VPtS2Se2 (P3m1)

VPtS2Se2 was built from SnPtS2Se2 (P3m1; itself made from SnS2 by substitution) by replacing Sn by V.

Method
rev-vdW-DF2: plane-wave DFT (VASP), gave the structure

Computing times, on virtual CPUs of a shared server
Method | k-points | One run
rev-vdW-DF2 (VASP) | 12×12×4 | 5 min on 2 CPUs
One run is the wall time to compute the 6-atom cell from scratch, at fixed geometry with those k-points, plus any analysis of its bands, orbitals and charges, which differs between methods.

A machine-learned potential finds that this structure, once disturbed, distorts and gains at least 7 meV per atom. The density of states is a broadened average over interpolated bands, and can be 20% or more from the value at the Fermi level itself. The formation energy's elemental references include the S8 molecule. Bulk VPtS2Se2 was computed with parallel spins. At its relaxed geometry under rev-vdW-DF2, one antiparallel start ends about 65 meV per magnetic atom higher, and no other order was tried.

Structure
Trigonal, P3m1 (No. 156), with a = 3.534 Å, c = 10.748 Å
S 1c (2/3, 1/3, 0.3752), 1c (2/3, 1/3, 0.8768)
Se 1b (1/3, 2/3, 0.1359), 1b (1/3, 2/3, 0.6254)
V 1a (0, 0, 0.9939)
Pt 1a (0, 0, 0.4927)

Properties
Property | rev-vdW-DF2
Formation energy (eV/atom) | −0.591
Spin moment per atom (μB) | 0.19
Volume per atom (Å³) | 19.37
Density of states at E_F (states/eV per atom) | 0.41

It has no band gap in rev-vdW-DF2, and the states at the Fermi level are mainly V d.